Relaxed structures: RuCo2Si6

A uniaxial stress strained RuCo2Si6 along [0001]. Positive strain is tensile. Indices refer to the conventional cell of the ordered crystal (P-3m1). On the cubic axes of the simpler crystal in which Co and Ru aren't told apart, [0001] is of the type <111>. The atoms and the rest of the lattice relaxed, so that the only stress is the imposed one.

RuCo2Si6 (P-3m1), -3% uniaxial strain along [0001], relaxed in PBEsol (Quantum ESPRESSO):
{"group": "P-3m1", "cell": {"a": 3.812, "c": 9.365}, "sites": [["Co", "2d", "1/3", "2/3", 0.1578], ["Ru", "1b", 0, 0, 0.5], ["Si", "2c", 0, 0, 0.2367], ["Si", "2d", "1/3", "2/3", 0.3955], ["Si", "2d", "1/3", "2/3", 0.9154]]}

RuCo2Si6 (P-3m1), -1.5% uniaxial strain along [0001], relaxed in PBEsol (Quantum ESPRESSO):
{"group": "P-3m1", "cell": {"a": 3.791, "c": 9.51}, "sites": [["Co", "2d", "1/3", "2/3", 0.1579], ["Ru", "1b", 0, 0, 0.5], ["Si", "2c", 0, 0, 0.238], ["Si", "2d", "1/3", "2/3", 0.3925], ["Si", "2d", "1/3", "2/3", 0.918]]}

RuCo2Si6 (P-3m1), +1.5% uniaxial strain along [0001], relaxed in PBEsol (Quantum ESPRESSO):
{"group": "P-3m1", "cell": {"a": 3.751, "c": 9.799}, "sites": [["Co", "2d", "1/3", "2/3", 0.1585], ["Ru", "1b", 0, 0, 0.5], ["Si", "2c", 0, 0, 0.2407], ["Si", "2d", "1/3", "2/3", 0.3879], ["Si", "2d", "1/3", "2/3", 0.9231]]}

RuCo2Si6 (P-3m1), +3% uniaxial strain along [0001], relaxed in PBEsol (Quantum ESPRESSO):
{"group": "P-3m1", "cell": {"a": 3.728, "c": 9.944}, "sites": [["Co", "2d", "1/3", "2/3", 0.159], ["Ru", "1b", 0, 0, 0.5], ["Si", "2c", 0, 0, 0.2421], ["Si", "2d", "1/3", "2/3", 0.386], ["Si", "2d", "1/3", "2/3", 0.9258]]}

RuCo2Si6 (P-3m1), +3% uniaxial strain along [0001], other dimensions held, relaxed in PBEsol (Quantum ESPRESSO):
{"group": "P-3m1", "cell": {"a": 3.77, "c": 9.944}, "sites": [["Co", "2d", "1/3", "2/3", 0.159], ["Ru", "1b", 0, 0, 0.5], ["Si", "2c", 0, 0, 0.2416], ["Si", "2d", "1/3", "2/3", 0.3871], ["Si", "2d", "1/3", "2/3", 0.9246]]}
